Relaxed structures: SnGe3

The amount of In in SnGe3 was varied, by putting it in place of one Sn atom (site 2 of 2) in cells of 32 and 16 atoms. In each cell the atoms and the lattice relaxed.

In substituting for Sn (site 2 of 2) in SnGe3 (P3m1), 12.5% In, relaxed in PBEsol (GPAW):
{"group": "P3m1", "cell": {"a": 8.321, "c": 13.696}, "sites": [["Ge", "1a", 0, 0, 0.3586], ["Ge", "1b", "1/3", "2/3", 0.6489], ["Ge", "1b", "1/3", "2/3", 0.8286], ["Ge", "1c", "2/3", "1/3", 0.0944], ["Ge", "1c", "2/3", "1/3", 0.4115], ["Ge", "1c", "2/3", "1/3", 0.592], ["Ge", "3d", 0.0012, 0.5006, 0.3574], ["Ge", "3d", 0.1634, 0.3269, 0.0916], ["Ge", "3d", 0.1661, 0.3322, 0.414], ["Ge", "3d", 0.1672, 0.3343, 0.5935], ["Ge", "3d", 0.3337, 0.1669, 0.6482], ["Ge", "3d", 0.3338, 0.1669, 0.8292], ["In", "1a", 0, 0, 0.1689], ["Sn", "1c", "2/3", "1/3", 0.9027], ["Sn", "3d", 0.0046, 0.5023, 0.1626], ["Sn", "3d", 0.1671, 0.3343, 0.9016]]}

In substituting for Sn (site 2 of 2) in SnGe3 (P3m1), 25% In, relaxed in PBEsol (GPAW):
16
Lattice="0 3.5843 -2.0694 0 -3.5843 -2.0694 -27.643 0 0" pbc="T T T"
Ge -25.23 -1.195 -2.069
Ge -22.757 -1.195 -2.069
Ge -11.481 -1.195 -2.069
Ge -9.006 -1.195 -2.069
Ge -18.757 1.195 -2.069
Sn -16.101 1.195 -2.069
Ge -4.953 1.195 -2.069
In -2.315 1.195 -2.069
Sn -26.261 0 0
Ge -21.985 0 0
Ge -19.522 0 0
Ge -15.105 0 0
Sn -12.49 0 0
Ge -8.216 0 0
Ge -5.751 0 0
Ge -1.216 0 0
